Relaxed structures: WMoSe2Te2

In WMoSe2Te2, one Mo atom in 4 was replaced by Fe or Ta. All runs used one cell of 24 atoms, in which the atoms and the lattice relaxed.

WMoSe2Te2 (Pm), relaxed in rev-vdW-DF2 (VASP):
{"group": "Pm", "cell": {"a": 5.902, "b": 3.418, "c": 7.165, "beta": 103.67}, "sites": [["Mo", "1a", 0.6681, 0, 0.9999], ["Se", "1a", 0.4013, 0, 0.2326], ["Se", "1b", 0.7671, 0.5, 0.7671], ["Te", "1a", 0.257, 0, 0.7298], ["Te", "1b", 0.9084, 0.5, 0.2716], ["W", "1b", 0.1654, 0.5, 0.001]]}

Fe substituting for Mo in WMoSe2Te2 (Pm), 1 in 4, spin-polarized, relaxed in rev-vdW-DF2 (VASP):
24
Lattice="4.0492 0 6.9539 -5.8831 6.8732 -0.1048 -5.8831 -6.8732 -0.1048" pbc="T T T"
W -4.959 -5.072 -0.077
Fe -7.736 0 -0.123
W -4.959 5.072 -0.077
Mo -1.919 0 -0.033
Se -9.742 0 1.306
Se -3.96 0 1.524
Se -3.949 -3.426 1.582
Se -3.949 3.426 1.582
Te -6.951 -1.688 1.674
Te -6.951 1.688 1.674
Te -1.038 -1.708 1.912
Te -1.038 1.708 1.912
Te -5.725 -3.429 4.863
Te -5.725 3.429 4.863
Te -5.608 0 5.047
Te 0.167 0 5.019
Se -2.78 -5.179 5.175
Se -2.78 5.179 5.175
Se -2.823 -1.698 5.3
Se -2.823 1.698 5.3
Mo -3.825 -3.532 6.813
Mo -3.825 3.532 6.813
W -0.831 -1.763 6.865
W -0.831 1.763 6.865

Ta substituting for Mo in WMoSe2Te2 (Pm), 1 in 4, relaxed in rev-vdW-DF2 (VASP):
24
Lattice="4.11 0 6.9701 -5.9434 6.8837 -0.1212 -5.9434 -6.8837 -0.1212" pbc="T T T"
Mo -7.912 -3.461 -0.158
Mo -7.912 3.461 -0.158
W -4.983 -5.148 -0.1
W -4.941 -1.747 -0.092
W -4.941 1.747 -0.092
W -4.983 5.148 -0.1
Mo -1.975 0 -0.041
Se -9.963 0 1.408
Se -3.981 -3.455 1.532
Se -3.991 0 1.52
Se -3.981 3.455 1.532
Te -6.968 -1.751 1.757
Te -6.968 1.751 1.757
Te -1.05 -1.715 1.864
Te -1.05 1.715 1.864
Te -5.739 -3.435 4.895
Te -5.797 0 4.875
Te -5.739 3.435 4.895
Te 0.184 0 5.029
Se -2.798 -5.165 5.212
Se -2.77 -1.751 5.21
Se -2.77 1.751 5.21
Se -2.798 5.165 5.212
Ta -3.806 0 6.804
